TiVN (P4/nmm)

The starting structure is a calculated one, made by putting other elements into a structure from the Materials Project or the Crystallography Open Database and relaxing it with the learned potential PET-OMat.

Structure relaxed by r2SCAN in our DFT code. Relaxed separately: the hybrid HSE06 (our DFT code).

Computing times, on virtual CPUs of a shared AMD EPYC server
Method | k-points | One run
r2SCAN (our DFT code) | 12×12×5 | 30 s on 1 CPU
SCAN (VASP) | 12×12×5 | not given
HSE06 (our DFT code) | 10×10×4 | 3.5 min on 2 CPUs
PBEsol+DMFT (w2dynamics) | 16×16×6 | not given
One run is the wall time to compute the 6-atom cell from scratch, at fixed geometry with those k-points, plus any analysis of its bands, orbitals and charges, which differs between methods. DMFT's k-points and times are for primitive cells, which can have fewer atoms, and one run covers its bands and all the iterations of its loop.

The plasma energy is the unscreened one, from the bands' slopes on the Fermi surface, which was sampled on a fine grid of its own, and not on the k-mesh. It is not the plasmon's energy, which is shifted by transitions between bands. Among metals that have been measured, Drude fits to optical data mostly come within 10% of such values for simple and noble metals. They are up to about 40% lower for transition metals and their compounds, and lower still for strongly correlated ones. The mean over directions is a root mean square. The resistivity is only the part that phonons cause in a perfect, ordered crystal, by the Boltzmann equation with harmonic phonons and no thermal expansion. In tests, half of 74 compounds measured 1.1 to 2 times r2SCAN's value, or 1.2 to 2.1 times PBEsol's, in part from their defects. A quarter measured more, carbides often several times as much, and a few about a third less than was computed. The mean over directions is the inverse of the mean conductivity, and is near a polycrystal's value. HSE06 tends to make a metal's bands too wide and its moments too large, so a GGA is often nearer to measurement.

The crystal is tetragonal (P4/nmm). Its primitive cell in JSON:
{"lattice_angstrom": [[3.0382, 0.0, 0.0], [0.0, 3.0382, 0.0], [0.0, 0.0, 7.1355]], "species": ["N", "N", "Ti", "Ti", "V", "V"], "fractional": [[0.5, 0.0, 0.8559], [0.0, 0.5, 0.1441], [0.5, 0.0, 0.144], [0.0, 0.5, 0.856], [0.5, 0.0, 0.5823], [0.0, 0.5, 0.4177]]}

Property | Method and value
Formation energy (eV/atom) | r2SCAN gives −1.356, HSE06 gives −1.334
Volume per atom (Å³) | r2SCAN gives 10.98, HSE06 gives 10.80
Resistivity from phonons at 300 K (mean over directions), in μΩ cm | r2SCAN gives 16.2
Drude plasma energy (mean over directions), in eV | r2SCAN gives 4.83

It has no band gap in r2SCAN, and the states at the Fermi level are mainly V d and Ti d. It has none in HSE06 either. Dynamical mean-field theory (PBEsol+DMFT in w2dynamics; U = 4.6 eV and J = 0.57 eV on Ti d; U = 5.8 eV and J = 0.64 eV on V d; a static U of 6 eV on N p) describes the paramagnet at 600 K. Such results depend on U and J, and some true Mott insulators stay metals. The paramagnet is a Fermi liquid. It has a mass enhancement of 1.3 and no large unscreened d moment.

At 0 K, r2SCAN finds no imaginary vibration in a supercell of 108 atoms.